BaCoGa2Ge (P4/mmm)

This crystal was built from BaMnGa2Ge (P4/mmm) by replacing Mn by Co.

We optimised the atoms and lattice with plane-wave r2SCAN in our DFT code, keeping the symmetry. For comparison we relaxed it with the hybrid HSE06 (our DFT code) and PBEsol (our DFT code).

Computing times, on virtual CPUs of a shared AMD EPYC server
Method | k-points | One run
r2SCAN (our DFT code) | 8×8×8 | 1.7 min on 1 CPU
r2SCAN (VASP) | 8×8×8 | not given
PBEsol (our DFT code) | 8×8×8 | 54 s on 1 CPU
r2SCAN+SOC (VASP) | 8×8×8 | not given
r2SCAN+rVV10 (our DFT code) | 8×8×8 | 80 s on 4 CPUs
mTASK (VASP) | 8×8×8 | not given
HSE06 (our DFT code) | 7×7×7 | 44 s on 8 CPUs
HISS (our DFT code) | 7×7×7 | 72 s on 8 CPUs
One run is the wall time to compute the 5-atom cell from scratch, at fixed geometry with those k-points, plus any analysis of its bands, orbitals and charges, which differs between methods.

A machine-learned potential finds that this structure, once disturbed, distorts and gains at least 69 meV per atom. r2SCAN tends to overstate a metal's moments. HSE06 tends to make a metal's bands too wide and its moments too large, so a GGA is often nearer to measurement. The density of states is a broadened average over interpolated bands, and can be 20% or more from the value at the Fermi level itself. Bulk BaCoGa2Ge was computed with parallel spins. At its relaxed geometry under PBEsol, the lower of two antiparallel starts ends within 15 meV per magnetic atom, so the true order is left open. That test may not hold for r2SCAN, which finds much larger moments.

The crystal is tetragonal (P4/mmm). Its primitive cell in POSCAR format:
BaCoGa2Ge
1.0
0 0 4.7241
-4.7241 0 0
0 -4.7322 0
Co Ga Ge Ba
1 2 1 1
Direct
0.5 0.5 0.5
0 0.5 0.5
0.5 0 0.5
0.5 0.5 0
0 0 0

Property | r2SCAN | HSE06 | PBEsol
Formation energy (eV/atom) | −0.240 | −0.206 | −0.322
Spin moment per atom (μB) | 0.30 | 0.41 | 0.13
Volume per atom (Å³) | 21.12 | 21.43 | 20.17
Bulk modulus (GPa) | n/a | 57 | 73
Density of states at E_F (states/eV per atom) | 0.49 | 0.42 | 0.80
Shear modulus (GPa) | n/a | 33 | 36

It has no band gap in r2SCAN. It has none in HSE06 or HISS either. With 10×10×10 k-points in place of 8×8×8, r2SCAN gives a density of states at E_F of 0.53 states/eV per atom.

At 0 K, r2SCAN finds no imaginary vibration at the zone centre, though the hybrid HISS in our DFT code finds it unstable, with imaginary vibration at the zone centre (down to 49i cm⁻¹).